Relaxed structures: TlBiS2

Hydrostatic pressure was applied to TlBiS2. The atoms and the lattice relaxed at each pressure.

TlBiS2 (R-3m), relaxed in LAK (VASP):
{"group": "R-3m", "cell": {"a": 4.199, "c": 22.81}, "sites": [["Bi", "3a", 0, 0, 0], ["S", "6c", 0, 0, 0.2648], ["Tl", "3b", 0, 0, 0.5]]}

TlBiS2 (R-3m), at 2 GPa, relaxed in PBEsol (VASP):
{"group": "R-3m", "cell": {"a": 4.04, "c": 21.339}, "sites": [["Bi", "3a", 0, 0, 0], ["S", "6c", 0, 0, 0.2599], ["Tl", "3b", 0, 0, 0.5]]}

TlBiS2 (R-3m), at 4 GPa, relaxed in PBEsol (VASP):
{"group": "R-3m", "cell": {"a": 4.003, "c": 21.038}, "sites": [["Bi", "3a", 0, 0, 0], ["S", "6c", 0, 0, 0.2588], ["Tl", "3b", 0, 0, 0.5]]}

TlBiS2 (R-3m), at 4 GPa, relaxed in LDA (ABINIT):
{"group": "R-3m", "cell": {"a": 3.981, "c": 20.663}, "sites": [["Bi", "3a", 0, 0, 0], ["S", "6c", 0, 0, 0.2577], ["Tl", "3b", 0, 0, 0.5]]}

TlBiS2 (R-3m), at 6 GPa, relaxed in PBEsol (VASP):
{"group": "R-3m", "cell": {"a": 3.969, "c": 20.785}, "sites": [["Bi", "3a", 0, 0, 0], ["S", "6c", 0, 0, 0.2579], ["Tl", "3b", 0, 0, 0.5]]}

TlBiS2 (R-3m), at 6 GPa, relaxed in LDA (ABINIT):
{"group": "R-3m", "cell": {"a": 3.951, "c": 20.423}, "sites": [["Bi", "3a", 0, 0, 0], ["S", "6c", 0, 0, 0.2568], ["Tl", "3b", 0, 0, 0.5]]}

TlBiS2 (R-3m), at 6 GPa, relaxed in LAK (VASP):
{"group": "R-3m", "cell": {"a": 4.06, "c": 21.895}, "sites": [["Bi", "3a", 0, 0, 0], ["S", "6c", 0, 0, 0.2619], ["Tl", "3b", 0, 0, 0.5]]}
